MnFe2PtGe2 (P3m1)

MnFe2PtGe2 was built from MnFe2NiGe2 (P3m1; itself made from MnCoGe by substitution) by replacing Ni by Pt.

How was it computed?
The geometry is from PBEsol (VASP, 500 eV cutoff) under symmetry constraints. Single-point runs followed with r2SCAN+rVV10 (VASP) and PBE (Quantum ESPRESSO). Values from the machine-learned potential MACE-MPA-0 follow a separate relaxation.

Computing times, on virtual CPUs of a shared server
Method | k-points | One run
PBEsol (VASP) | 11×11×8 | not given
PBE (Quantum ESPRESSO) | 11×11×8 | 3.2 min on 6 CPUs
r2SCAN+rVV10 (VASP) | 11×11×8 | not given
MACE-MPA-0 | n/a | under 1 s on 1 CPU
One run is the wall time to compute the 6-atom cell from scratch, at fixed geometry with those k-points, plus any analysis of its bands, orbitals and charges, which differs between methods.

A machine-learned potential finds that this structure, once disturbed, distorts and gains at least 18 meV per atom. The density of states is a broadened average over interpolated bands, and can be 20% or more from the value at the Fermi level itself. The formation energy's elemental references include antiferromagnetic fcc Mn. The spins were started parallel, and another order may lie lower.

Where are the atoms?
The crystal is trigonal (P3m1). Its primitive cell in extended XYZ format, in Å:
6
Lattice="4.1651 0 0 -2.0825 3.6071 0 0 0 5.2434" pbc="T T T"
Mn 0 0 5.151
Fe 0 0 2.733
Fe 0 2.405 3.937
Pt 2.083 1.202 1.243
Ge 2.083 1.202 3.881
Ge 0 2.405 1.406

What does the calculation predict?
Property | Method and value
Formation energy (eV/atom) | PBEsol gives −0.130, MACE-MPA-0 gives −0.159
Spin moment per atom (μB) | PBEsol gives 1.12, r2SCAN+rVV10 gives 1.33, PBE gives 1.17
Volume per atom (Å³) | PBEsol gives 13.13, MACE-MPA-0 gives 13.63
Bulk modulus (GPa) | MACE-MPA-0 gives 65
Density of states at E_F (states/eV per atom) | PBEsol gives 0.79, r2SCAN+rVV10 gives 0.45, PBE gives 0.70

It has no band gap in PBEsol, and the states at the Fermi level are mainly Fe d.

What is known of its stability?
At 0 K, MACE-MPA-0 finds it unstable, with imaginary vibration in a supercell of 48 atoms (down to 50i cm⁻¹).